Rb3NbSe3Te (Cc)

Rb3NbSe3Te was modelled from Rb3NbSe3Te (R3m) by rearranging the Se and Te atoms into a pattern of space group Cc.

Structure relaxed by HSE06 in the program VASP. Relaxed separately: r2SCAN (VASP) and the machine-learned potential PET-OMAD-S+D3(BJ).

Computing times, on virtual CPUs of a shared Intel Xeon server
Method | k-points | One run
HSE06 (VASP) | 2×2×2 | 7.1 min on 16 CPUs
r2SCAN (VASP) | 3×3×3 | 5.9 min on 4 CPUs
MGGAC (VASP) | 3×3×3 | 8.2 min on 2 CPUs
DD-RSH-CAM (VASP) | 2×2×2 | 7.2 min on 16 CPUs
PET-OMAD-S+D3(BJ) | n/a | under 1 s on 1 CPU
One run is the wall time to compute the 16-atom cell from scratch, at fixed geometry with those k-points, plus any analysis of its bands, orbitals and charges, which differs between methods. One run of DD-RSH-CAM (VASP) leaves out the run for its permittivity. Semilocal runs correct the energies, forces and stresses of HSE06 (VASP) for a coarse k-mesh, and a single run's time leaves them out.

An atom moved by 1.1 Å as the cell relaxed, so its bonds may not be those that it was built with. Spin-orbit coupling is left out of the properties listed below, though the crystal holds Te. The HSE06 k-mesh is coarse, which can put its gap about 0.05 eV off.

The crystal is monoclinic (Cc). Its primitive cell in extended XYZ format, in Å:
16
Lattice="5.8412 -3.3724 5.3849 -5.7461 -3.7596 5.0653 -0.3828 -6.8561 -5.0653" pbc="T T T"
Se -2.162 -5.986 0.592
Se -1.787 -5.888 8.35
Se -0.351 -9.379 0.321
Se 2.057 -5.76 8.078
Se -0.026 -6.68 -2.583
Se -0.118 -7.391 5.175
Te -5.628 -6.005 3.414
Te 1.86 -5.973 1.041
Rb 2.297 -9.119 2.835
Rb -2.685 -4.811 5.208
Rb -0.431 -3.2 1.889
Rb -0.25 -11.006 5.597
Rb -2.708 -8.518 2.904
Rb 2.412 -5.021 4.581
Nb -0.204 -7.042 -0.215
Nb 0.106 -7.056 7.542

Property | HSE06 | r2SCAN | PET-OMAD-S+D3(BJ)
Band gap (eV) | 2.51 | 1.96 | n/a
Formation energy (eV/atom) | −1.161 | −1.246 | −0.948
Volume per atom (Å³) | 38.95 | 38.28 | 33.70
Bulk modulus (GPa) | n/a | n/a | 18

In HSE06 the gap is direct in this ordered cell; the valence edge is mainly Te p and Se p; the conduction edge is mainly Nb d. The hybrid DD-RSH-CAM in the program VASP disagrees on the band gap, giving 3.28 eV.

At 0 K, PET-OMAD-S+D3(BJ) finds no imaginary vibration at the zone centre.